Computed properties of Sn2PbCdSe4 (Cmmm)

Sn2PbCdSe4 was derived from Pb3CdTe4 (Cmmm; itself made from PbTe by substitution) by replacing 66.7% of the Pb by Sn in an ordered pattern, then replacing Te by Se.

We optimised the atoms and lattice with plane-wave r2SCAN in VASP, keeping the symmetry. For comparison we relaxed it with PBEsol (GPAW) and the machine-learned potential PET-OMat-S.

Computing times, on virtual CPUs of a shared Intel Xeon server
Method | k-points | One run
r2SCAN (VASP) | 4×4×6 | not given
r2SCAN (GPAW) | 4×4×6 | 6.7 min on 8 CPUs
PBEsol (GPAW) | 4×4×6 | 2.2 min on 2 CPUs
rSCAN (GPAW) | 4×4×6 | 5.5 min on 2 CPUs
HSE06 (PySCF) | 2×2×3 | not given
PET-OMat-S | n/a | under 1 s on 1 CPU
One run is the wall time to compute the 8-atom cell from scratch, at fixed geometry with those k-points, plus any analysis of its bands, orbitals and charges, which differs between methods.

data_Sn2PbCdSe4
_symmetry_space_group_name_H-M 'Cmmm'
_symmetry_Int_Tables_number 65
_cell_length_a 8.453
_cell_length_b 11.959
_cell_length_c 4.22
_cell_angle_alpha 90
_cell_angle_beta 90
_cell_angle_gamma 90
loop_
_atom_site_label
_atom_site_fract_x
_atom_site_fract_y
_atom_site_fract_z
Cd1 0 0 0.5
Se1 0.2336 0 0
Se2 0 0.2427 0.5
Sn1 0.25 0.25 0
Pb1 0 0.5 0.5

Property | Method and value
Formation energy (eV/atom) | r2SCAN gives −0.529, PBEsol gives −0.464, PET-OMat-S gives −0.475
Volume per atom (Å³) | r2SCAN gives 26.67, PBEsol gives 25.66, PET-OMat-S gives 27.32
Bulk modulus (GPa) | r2SCAN gives 56, PBEsol gives 59, PET-OMat-S gives 50
Shear modulus (GPa) | r2SCAN gives 26, PBEsol gives 24, PET-OMat-S gives 22

It has no band gap in r2SCAN. The hybrid CAM-B3LYP in the program VASP has no result, as it ends with partly filled bands, in which exact exchange at long range can trap a run.

At 0 K, PBEsol finds no imaginary vibration at the zone centre, though N12 in the program VASP finds it unstable, with imaginary vibration at the zone centre (down to 40i cm⁻¹).